Computed properties of InGa6Sb3As4 (R3m)

This crystal was built from InGa6P3As4 (R3m; itself made from GaAs by substitution) by replacing P by Sb.

Method
r2SCAN: meta-GGA DFT (VASP), gave the structure
PBEsol: plane-wave DFT (VASP), relaxed for itself
SevenNet-l3i5: machine-learned potential, relaxed for itself

Computing times, on virtual CPUs of a shared Intel Xeon server
Method | k-points | One run
r2SCAN (VASP) | 7×7×7 | 5.6 min on 16 CPUs
PBEsol (VASP) | 7×7×7 | 2.9 min on 16 CPUs
SCAN+rVV10 (VASP) | 7×7×7 | 6.9 min on 6 CPUs
HSE06 (VASP) | 4×4×4 | 97 min on 16 CPUs
SevenNet-l3i5 | n/a | under 1 s on 1 CPU
One run is the wall time to compute the 14-atom cell from scratch, at fixed geometry with those k-points, plus any analysis of its bands, orbitals and charges, which differs between methods.

Structure
The crystal is trigonal, R3m (No. 160, hexagonal axes), with a = 4.195 Å, c = 72.275 Å. Its sites are Sb 3a (0, 0, 0.0388), 3a (0, 0, 0.8883), 3a (0, 0, 0.3224); Ga 3a (0, 0, 0.0023), 3a (0, 0, 0.7186), 3a (0, 0, 0.4296), 3a (0, 0, 0.1406), 3a (0, 0, 0.8516), 3a (0, 0, 0.2857); As 3a (0, 0, 0.7526), 3a (0, 0, 0.4637), 3a (0, 0, 0.1748), 3a (0, 0, 0.6087); In 3a (0, 0, 0.5723). In has 1 As at 2.63 and 3 Sb at 2.73 Å.

Stability
At 0 K, SevenNet-l3i5 finds no imaginary vibration in a supercell of 56 atoms.

Properties
Formation energy (eV/atom): r2SCAN gives −0.292, PBEsol gives −0.164, SevenNet-l3i5 gives −0.208
Volume per atom (Å³): r2SCAN gives 26.22, PBEsol gives 26.01, SevenNet-l3i5 gives 27.01
Bulk modulus (GPa): SevenNet-l3i5 gives 46

It has no band gap in r2SCAN.